Relaxed structures: HfSe3

In HfSe3, one Se atom in 24 (site 1 of 3) was replaced by Rh or Re. All runs used one cell of 32 atoms, in which the atoms and the lattice relaxed.

Rh substituting for Se (site 1 of 3) in HfSe3 (P21/m), 1 in 24, relaxed in r2SCAN+D3(BJ):
32
Lattice="-5.4104 7.4525 0.0027 -5.4104 -7.4525 0.0027 4.1649 0 9.3458" pbc="T T T"
Se -3.553 -2.801 1.587
Se -8.963 0.938 1.589
Se -3.551 0.971 1.619
Se -3.551 4.619 1.619
Se -5.908 -2.815 1.68
Se -5.917 0.951 1.675
Se -0.498 0.952 1.678
Se -5.917 4.639 1.675
Hf 0.703 -0.95 3.197
Hf -4.708 -0.913 3.2
Hf -4.679 -4.658 3.266
Hf -4.737 2.795 3.283
Se -2.012 -1.02 4.2
Se -7.422 -0.843 4.203
Se -1.965 2.795 4.208
Se -2.019 -4.658 4.263
Se -4.603 -2.672 5.213
Se 0.807 0.808 5.211
Se -4.732 0.933 5.239
Se -4.732 4.656 5.239
Hf -2.144 0.785 6.128
Hf -2.144 4.804 6.128
Rh -0.25 2.795 6.184
Hf -2.015 -6.419 6.339
Hf -2.015 -2.897 6.339
Se -3.658 -4.658 7.626
Se -0.711 -4.658 7.784
Se -6.246 -0.981 7.772
Se -0.835 -0.882 7.769
Se -2.147 2.795 7.846
Se -3.186 -0.956 7.931
Se 2.224 -0.907 7.928

Rh substituting for Se (site 1 of 3) in HfSe3 (P21/m), 1 in 24, relaxed in rVV10:
32
Lattice="-5.4767 7.5512 -0.025 -5.4767 -7.5512 -0.025 4.2639 0 9.4274" pbc="T T T"
Se -3.537 -2.846 1.549
Se -9.014 0.958 1.524
Se -5.973 -2.853 1.649
Se -5.984 0.965 1.63
Se -3.535 0.986 1.574
Se -5.984 4.698 1.63
Se -3.535 4.677 1.574
Se -0.497 0.966 1.674
Hf -4.712 -4.72 3.244
Hf -4.734 -0.921 3.16
Hf -4.767 2.832 3.244
Hf -4.734 6.584 3.16
Se -2.009 -1.029 4.207
Se -7.486 -0.858 4.182
Se -1.963 2.832 4.219
Se -2.021 -4.72 4.281
Se -4.633 -2.7 5.234
Se -4.767 0.946 5.245
Se -4.767 4.718 5.245
Se 0.844 0.813 5.259
Hf -2.148 0.787 6.18
Hf -2.148 4.876 6.18
Rh -0.246 2.832 6.269
Hf -2.014 -6.51 6.391
Hf -2.014 -2.929 6.391
Se -3.676 -4.72 7.715
Se -6.282 -0.99 7.808
Se -0.805 -0.898 7.833
Se -0.684 -4.72 7.856
Se -2.209 2.832 7.925
Se -3.239 -0.975 7.991
Se 2.238 -0.913 8.016

Re substituting for Se (site 1 of 3) in HfSe3 (P21/m), 1 in 24, relaxed in r2SCAN+D3(BJ):
32
Lattice="-5.2987 7.3833 -0.2235 -5.2987 -7.3833 -0.2235 4.4633 0 9.4664" pbc="T T T"
Re -4.225 2.769 0.157
Se -8.371 0.939 1.102
Se -5.591 -2.759 1.26
Se -3.072 -2.785 1.325
Se -5.681 1.005 1.273
Se -5.681 4.533 1.273
Se -2.962 0.983 1.394
Se -2.962 4.554 1.394
Se -0.292 0.913 1.484
Hf -4.399 -4.615 2.843
Hf -4.379 -0.91 2.838
Hf -4.379 6.448 2.838
Hf -4.396 2.769 2.978
Se -7.064 -0.867 3.728
Se -1.766 -0.979 3.952
Se -1.828 -4.615 4.086
Se -1.789 2.769 4.061
Se -4.487 -2.758 4.846
Se -4.471 0.93 4.938
Se -4.471 4.608 4.938
Se 0.812 0.912 5.069
Hf -1.843 0.816 5.923
Hf -1.843 4.722 5.923
Hf -1.92 -6.499 6.012
Hf -1.92 -2.73 6.012
Se -5.967 -0.929 7.371
Se -3.414 -4.615 7.527
Se -3.184 -0.877 7.522
Se -0.668 -0.917 7.595
Se -0.993 -4.615 7.733
Se 2.115 -0.969 7.745
Se -1.519 2.769 7.706

Re substituting for Se (site 1 of 3) in HfSe3 (P21/m), 1 in 24, relaxed in rVV10:
32
Lattice="-5.4219 7.4773 -0.2416 -5.4219 -7.4773 -0.2416 4.5945 0 9.5838" pbc="T T T"
Re -4.322 2.804 0.131
Se -8.549 0.948 1.075
Se -5.692 -2.793 1.244
Se -3.127 -2.817 1.317
Se -5.801 1.009 1.261
Se -5.801 4.599 1.261
Se -3.009 0.993 1.385
Se -3.009 4.615 1.385
Se -0.27 0.923 1.486
Hf -4.485 -4.673 2.855
Hf -4.461 -0.926 2.857
Hf -4.461 6.534 2.857
Hf -4.481 2.804 3
Se -7.21 -0.879 3.745
Se -1.788 -0.99 3.987
Se -1.857 -4.673 4.119
Se -1.818 2.804 4.099
Se -4.581 -2.797 4.898
Se -4.561 0.941 4.987
Se -4.561 4.667 4.987
Se 0.841 0.927 5.14
Hf -1.88 0.821 5.991
Hf -1.88 4.787 5.991
Hf -1.953 -6.583 6.083
Hf -1.953 -2.763 6.083
Se -6.107 -0.94 7.451
Se -3.496 -4.673 7.592
Se -3.255 -0.888 7.611
Se -0.685 -0.93 7.693
Se -0.977 -4.673 7.802
Se -1.558 2.804 7.802
Se 2.167 -0.982 7.852
